Relaxed structures: Sn4Ge3Si5

One point defect at a time was put into Sn4Ge3Si5: Ge vacancy (site 2 of 3); Ge-on-Sn antisite (site 2 of 4). The perfect cell has 24 atoms. Its lattice was held, and the atoms relaxed.

Sn4Ge3Si5 (Pmm2), relaxed in r2SCAN:
{"group": "Pmm2", "cell": {"a": 4.116, "b": 4.151, "c": 17.724}, "sites": [["Ge", "1c", 0.5, 0, 0.2358], ["Ge", "1d", 0.5, 0.5, 0.0147], ["Ge", "1d", 0.5, 0.5, 0.6612], ["Si", "1a", 0, 0, 0.1609], ["Si", "1a", 0, 0, 0.5141], ["Si", "1b", 0, 0.5, 0.0896], ["Si", "1b", 0, 0.5, 0.7368], ["Si", "1c", 0.5, 0, 0.5859], ["Sn", "1a", 0, 0, 0.8226], ["Sn", "1b", 0, 0.5, 0.4279], ["Sn", "1c", 0.5, 0, 0.9255], ["Sn", "1d", 0.5, 0.5, 0.325]]}

Sn4Ge3Si5 (Pmm2), relaxed in PBEsol:
{"group": "Pmm2", "cell": {"a": 4.102, "b": 4.148, "c": 17.647}, "sites": [["Ge", "1c", 0.5, 0, 0.2356], ["Ge", "1d", 0.5, 0.5, 0.0151], ["Ge", "1d", 0.5, 0.5, 0.6608], ["Si", "1a", 0, 0, 0.1605], ["Si", "1a", 0, 0, 0.5145], ["Si", "1b", 0, 0.5, 0.0901], ["Si", "1b", 0, 0.5, 0.7363], ["Si", "1c", 0.5, 0, 0.5859], ["Sn", "1a", 0, 0, 0.822], ["Sn", "1b", 0, 0.5, 0.4285], ["Sn", "1c", 0.5, 0, 0.9259], ["Sn", "1d", 0.5, 0.5, 0.3248]]}

A neutral Ge vacancy (site 2 of 3) in Sn4Ge3Si5 (Pmm2), 24-atom cell, relaxed in r2SCAN:
23
Lattice="-4.151 4.1159 0 4.151 4.1159 0 0 -4.1159 -17.7239" pbc="T T T"
Sn -0.105 -2.062 -16.517
Sn -0.168 2.054 -16.488
Sn -0.075 -0.013 -14.608
Sn -0.075 4.121 -14.608
Si -2.144 -0.027 -13.078
Si 2.007 0.019 -13.078
Ge -2.126 2.054 -11.778
Ge 2.019 2.054 -11.684
Si 0.014 -2.062 -10.393
Si -0.105 2.054 -10.383
Si -0.028 -0.006 -9.116
Si -0.028 4.114 -9.116
Sn 2.057 0.414 -7.562
Sn 2.057 3.694 -7.562
Sn -2.075 2.054 -5.877
Sn -0.562 6.17 -4.527
Ge 0.188 2.054 -4.349
Si -0.163 0.066 -2.984
Si -0.163 4.043 -2.984
Si -2.233 4.062 -1.711
Si 1.918 4.162 -1.711
Ge 1.946 2.054 -0.415
Ge 1.919 6.17 -0.319

A neutral Ge vacancy (site 2 of 3) in Sn4Ge3Si5 (Pmm2), 24-atom cell, relaxed in PBEsol:
23
Lattice="-4.1484 4.1019 0 4.1484 4.1019 0 0 -4.1019 -17.6473" pbc="T T T"
Sn -0.096 -2.055 -16.468
Sn -0.187 2.047 -16.442
Sn -0.07 -0.011 -14.536
Sn -0.07 4.105 -14.536
Si -2.137 -0.033 -12.999
Si 2.011 0.026 -12.999
Ge -2.118 2.047 -11.698
Ge 2.025 2.047 -11.588
Si 0.024 -2.055 -10.302
Si -0.1 2.047 -10.294
Si -0.021 -0.003 -9.022
Si -0.021 4.098 -9.022
Sn 2.065 0.434 -7.458
Sn 2.065 3.66 -7.458
Sn -2.079 2.047 -5.832
Sn -0.646 6.149 -4.587
Ge 0.247 2.047 -4.392
Si -0.171 0.063 -3.03
Si -0.171 4.031 -3.03
Si -2.239 4.033 -1.759
Si 1.909 4.163 -1.759
Ge 1.936 2.047 -0.476
Ge 1.915 6.149 -0.337

A neutral Ge-on-Sn antisite (site 2 of 4) in Sn4Ge3Si5 (Pmm2), 24-atom cell, relaxed in r2SCAN:
24
Lattice="-4.151 4.1159 0 4.151 4.1159 0 0 -4.1159 -17.7239" pbc="T T T"
Sn 0 -2.058 -16.401
Sn 0 2.058 -16.401
Sn -0.017 0 -14.557
Sn 0.017 4.116 -14.557
Si -2.075 0 -12.992
Si 2.075 0 -13.045
Ge 2.075 2.03 -11.663
Ge -2.075 2.086 -11.663
Si 0 -2.058 -10.31
Si 0 2.058 -10.31
Si -0.09 0 -9.017
Si 0.09 4.116 -9.017
Sn -2.075 4.116 -7.584
Ge 2.075 4.116 -7.59
Sn -2.075 1.976 -5.86
Sn 2.075 2.14 -5.86
Ge 0 2.058 -4.255
Ge 0 6.174 -4.255
Si 0.021 0 -2.91
Si -0.021 4.116 -2.91
Si -2.075 4.116 -1.606
Si 2.075 4.116 -1.641
Ge -2.075 2.048 -0.278
Ge 2.075 2.068 -0.278

A neutral Ge-on-Sn antisite (site 2 of 4) in Sn4Ge3Si5 (Pmm2), 24-atom cell, relaxed in PBEsol:
24
Lattice="-4.1484 4.1019 0 4.1484 4.1019 0 0 -4.1019 -17.6473" pbc="T T T"
Sn 0 -2.051 -16.341
Sn 0 2.051 -16.341
Sn -0.021 0 -14.483
Sn 0.021 4.102 -14.483
Si 2.074 0 -12.985
Si -2.074 0 -12.921
Ge 2.074 2.02 -11.601
Ge -2.074 2.082 -11.601
Si 0 -2.051 -10.261
Si 0 2.051 -10.261
Si -0.091 0 -8.981
Si 0.091 4.102 -8.981
Sn -2.074 4.102 -7.56
Ge 2.074 4.102 -7.563
Sn -2.074 1.967 -5.832
Sn 2.074 2.134 -5.832
Ge 0 2.051 -4.235
Ge 0 6.153 -4.235
Si 0.022 0 -2.894
Si -0.022 4.102 -2.894
Si 2.074 4.102 -1.651
Si -2.074 4.102 -1.609
Ge -2.074 2.038 -0.287
Ge 2.074 2.064 -0.287
